Relaxed structures: Fe3Al

The amount of Sn in Fe3Al was varied, by putting it in place of one Al atom in cells of 32 and 16 atoms. In each cell the atoms and the lattice relaxed.

Sn substituting for Al in Fe3Al (Fm-3m), 12.5% Sn, spin-polarized, relaxed in PBEsol (GPAW):
{"group": "Fm-3m", "cell": {"a": 11.429}, "sites": [["Al", "4b", 0, 0, 0.5], ["Al", "24d", 0, 0.25, 0.25], ["Fe", "8c", 0.25, 0.25, 0.25], ["Fe", "24e", 0, 0, 0.2519], ["Fe", "32f", 0.125, 0.125, 0.375], ["Fe", "32f", 0.1283, 0.1283, 0.1283], ["Sn", "4a", 0, 0, 0]]}

Sn substituting for Al in Fe3Al (Fm-3m), 25% Sn, spin-polarized, relaxed in PBEsol (GPAW):
{"group": "Pm-3m", "cell": {"a": 5.744}, "sites": [["Al", "3c", 0, 0.5, 0.5], ["Fe", "1b", 0.5, 0.5, 0.5], ["Fe", "3d", 0, 0, 0.5], ["Fe", "8g", 0.2566, 0.2566, 0.2566], ["Sn", "1a", 0, 0, 0]]}
